Relaxed structures: AlPO4

Films of AlPO4 with (100) faces were cut to different thicknesses. Each has the bulk's composition, and bare surfaces. The in-plane lattice was held at the bulk's, and all atoms relaxed.

The (100) surface of AlPO4 (I-4), 5.1 Å film, relaxed in PBEsol (VASP):
12
Lattice="5.0516 0 0 0 7.4177 0 0 0 17.8618" pbc="T T F"
O 4.964 0.568 7.754
O 2.4 5.242 7.945
O 4.482 3.104 8.005
O 1.772 2.288 8.065
P 0.325 1.917 8.41
Al 2.873 3.571 8.448
Al 4.704 7.28 9.413
P 2.201 5.625 9.452
O 0.754 5.997 9.797
O 0.126 1.534 9.917
O 3.095 6.813 9.857
O 2.614 4.276 10.107

The (100) surface of AlPO4 (I-4), 7.6 Å film, relaxed in PBEsol (VASP):
18
Lattice="5.0516 0 0 0 7.4177 0 0 0 20.3887" pbc="T T F"
O 0.689 0.754 6.809
O 4.6 3.094 7.268
P 0.434 1.873 7.712
O 1.703 2.432 8.46
Al 3.309 3.065 8.455
O 4.475 1.484 8.996
O 3.074 4.703 9.085
O 1.359 6.563 9.758
Al 0 0.207 10.194
P 2.526 5.638 10.194
O 3.692 6.563 10.631
O 1.978 4.703 11.303
O 0.576 1.484 11.392
O 3.348 2.432 11.928
Al 1.743 3.065 11.933
P 4.618 1.873 12.677
O 0.451 3.094 13.121
O 4.363 0.754 13.579
